Relaxed structures: Cu2GaAlO4

In Cu2GaAlO4 at 7.5 GPa, every Cu atom was replaced by Li, Na, Ag or Hg. Each began in the structure of Cu2GaAlO4, and the atoms and the lattice relaxed at 7.5 GPa within its symmetry.

Li2GaAlO4 (P2/m), at 7.5 GPa, relaxed in PBE (VASP):
{"group": "P2/m", "cell": {"a": 4.947, "b": 2.849, "c": 4.988, "beta": 109.36}, "sites": [["Al", "1g", 0.5, 0, 0.5], ["Ga", "1f", 0, 0.5, 0.5], ["Li", "1a", 0, 0, 0], ["Li", "1e", 0.5, 0.5, 0], ["O", "2m", 0.2531, 0, 0.7273], ["O", "2n", 0.2682, 0.5, 0.2766]]}

Na2GaAlO4 (P2/m), at 7.5 GPa, relaxed in PBE (VASP):
{"group": "P2/m", "cell": {"a": 5.064, "b": 2.918, "c": 5.523, "beta": 107.79}, "sites": [["Al", "1g", 0.5, 0, 0.5], ["Ga", "1f", 0, 0.5, 0.5], ["Na", "1a", 0, 0, 0], ["Na", "1e", 0.5, 0.5, 0], ["O", "2m", 0.243, 0, 0.6986], ["O", "2n", 0.2774, 0.5, 0.3039]]}

Ag2GaAlO4 (P2/m), at 7.5 GPa, relaxed in PBE (VASP):
{"group": "P2/m", "cell": {"a": 5.072, "b": 2.92, "c": 6.376, "beta": 105.3}, "sites": [["Ag", "1a", 0, 0, 0], ["Ag", "1e", 0.5, 0.5, 0], ["Al", "1g", 0.5, 0, 0.5], ["Ga", "1f", 0, 0.5, 0.5], ["O", "2m", 0.1246, 0, 0.339], ["O", "2n", 0.3972, 0.5, 0.6599]]}

Hg2GaAlO4 (P2/m), at 7.5 GPa, relaxed in PBE (VASP):
{"group": "P2/m", "cell": {"a": 5.103, "b": 2.938, "c": 6.842, "beta": 103.69}, "sites": [["Al", "1g", 0.5, 0, 0.5], ["Ga", "1f", 0, 0.5, 0.5], ["Hg", "1a", 0, 0, 0], ["Hg", "1e", 0.5, 0.5, 0], ["O", "2m", 0.1327, 0, 0.3552], ["O", "2n", 0.3936, 0.5, 0.6492]]}
